Crystal record: TaCo2B4 (Immm)

This crystal was derived from MoCo2B4 (Immm) by replacing Mo by Ta.

How was it computed?
The DFT code relaxed the cell in r2SCAN, with the DFT code's soft PAW datasets, plane waves to 500 eV, Gaussian smearing of 0.1 eV. A copy was also relaxed with the hybrid HSE06.

Computing times, on virtual CPUs of a shared AMD EPYC server
Method | k-points | One run
r2SCAN | 13×13×13 | 86 s on 1 CPU
r2SCAN+rVV10 | 13×13×13 | 49 s on 1 CPU
HSE06 | 11×11×11 | 34 s on 8 CPUs
PBEsol+DMFT (w2dynamics) | 12×12×12 | not given
One run is the wall time to compute the 7-atom cell from scratch, at fixed geometry with those k-points, plus any analysis of its bands, orbitals and charges, which differs between methods. DMFT's k-points and times are for primitive cells, which can have fewer atoms, and one run covers its bands and all the iterations of its loop.

The properties listed below are for a state with no moment on Co. The resistivity is only the part that phonons cause in a perfect, ordered crystal, by the Boltzmann equation with harmonic phonons and no thermal expansion. In tests, half of 74 compounds measured 1.1 to 2 times r2SCAN's value, or 1.2 to 2.1 times PBEsol's, in part from their defects. A quarter measured more, carbides often several times as much, and a few about a third less than was computed. Spin-orbit coupling is left out, and can matter with Ta: in tests with Ta, W, Re, Ir and Pt, leaving it out put the resistivity 4 to 36% low. The mean over directions is the inverse of the mean conductivity, and is near a polycrystal's value. HSE06 tends to make a metal's bands too wide and its moments too large, so a GGA is often nearer to measurement.

Where are the atoms?
data_TaCo2B4
_symmetry_space_group_name_H-M 'Immm'
_symmetry_Int_Tables_number 71
_cell_length_a 3.027
_cell_length_b 3.119
_cell_length_c 12.373
_cell_angle_alpha 90
_cell_angle_beta 90
_cell_angle_gamma 90
loop_
_atom_site_label
_atom_site_fract_x
_atom_site_fract_y
_atom_site_fract_z
B1 0 0 0.4245
B2 0 0.5 0.1521
Co1 0.5 0 0.1865
Ta1 0 0 0

What does the calculation predict?
Property | r2SCAN | HSE06
Formation energy (eV/atom) | −0.485 | −0.397
Volume per atom (Å³) | 8.35 | 8.24
Resistivity from phonons at 300 K (mean over directions), in μΩ cm | 8.23 | n/a

It has no band gap in r2SCAN, and the states at the Fermi level are mainly Co d. It has none in HSE06 either. Dynamical mean-field theory (PBEsol+DMFT in w2dynamics; U = 7.3 eV and J = 0.88 eV on Co d) describes the paramagnet at 600 K. Such results depend on U and J. The paramagnet is a Fermi liquid. It has a mass enhancement of 1.2 and no large unscreened d moment.

What is known of its stability?
At 0 K, r2SCAN finds no imaginary vibration in a supercell of 448 atoms.